Crystal record: TaSnPtTe6 (P3m1)

This crystal was built from TaSnPtSe6 (P3m1; itself made from PtSe2 by substitution) by replacing Se by Te.

The geometry is from r2SCAN+D3(BJ) (our DFT code, 500 eV cutoff) under symmetry constraints. Values from the hybrid HSE06+D3(BJ) (our DFT code) and rVV10 (our DFT code) follow a separate relaxation.

Computing times, on virtual CPUs of a shared AMD EPYC server
Method | k-points | One run
r2SCAN+D3(BJ) (our DFT code) | 9×9×2 | 87 s on 1 CPU
r2SCAN+D3(BJ) (VASP) | 9×9×2 | not given
rVV10 (our DFT code) | 9×9×2 | 63 s on 1 CPU
TM (VASP) | 9×9×2 | not given
r2SCAN+SOC (VASP) | 9×9×2 | not given
HSE06+D3(BJ) (our DFT code) | 9×9×2 | 86 s on 8 CPUs
sX-LDA (VASP) | 8×8×2 | not given
One run is the wall time to compute the 9-atom cell from scratch, at fixed geometry with those k-points, plus any analysis of its bands, orbitals and charges, which differs between methods. sX-LDA (VASP) takes its exact exchange from every second k-point along each axis.

A machine-learned potential finds that this structure, once disturbed, distorts and gains at least 12 meV per atom. HSE06+D3(BJ) (our DFT code): In tests on layered crystals, this functional made a layer's own lattice about 1% too small, and put the layers about 3% too close. HSE06+D3(BJ) tends to make a metal's bands too wide and its moments too large, so a GGA is often nearer to measurement. The density of states is a broadened average over interpolated bands, and can be 20% or more from the value at the Fermi level itself.

data_TaSnPtTe6
_symmetry_space_group_name_H-M 'P3m1'
_symmetry_Int_Tables_number 156
_cell_length_a 3.972
_cell_length_b 3.972
_cell_length_c 18.825
_cell_angle_alpha 90
_cell_angle_beta 90
_cell_angle_gamma 120
loop_
_atom_site_label
_atom_site_fract_x
_atom_site_fract_y
_atom_site_fract_z
Te1 0.6667 0.3333 0.2587
Te2 0.3333 0.6667 0.0992
Te3 0.6667 0.3333 0.562
Te4 0.3333 0.6667 0.4061
Te5 0.6667 0.3333 0.9213
Te6 0.3333 0.6667 0.7525
Sn1 0 0 0.6579
Ta1 0 0 0.0103
Pt1 0 0 0.332

Property | r2SCAN+D3(BJ) | HSE06+D3(BJ) | rVV10
Formation energy (eV/atom) | −0.274 | −0.294 | −0.176
Volume per atom (Å³) | 28.58 | 26.06 | 29.58
Bulk modulus (GPa) | n/a | n/a | 36
Density of states at E_F (states/eV per atom) | 0.48 | 0.43 | 0.72
Shear modulus (GPa) | n/a | n/a | 14
Highest phonon at Γ (cm⁻¹) | 204 | n/a | 170

It has no band gap in r2SCAN+D3(BJ), and the states at the Fermi level are mainly Te p and Ta d. It has none in HSE06+D3(BJ) or sX-LDA either.

At 0 K, r2SCAN+D3(BJ) finds no imaginary vibration at the zone centre.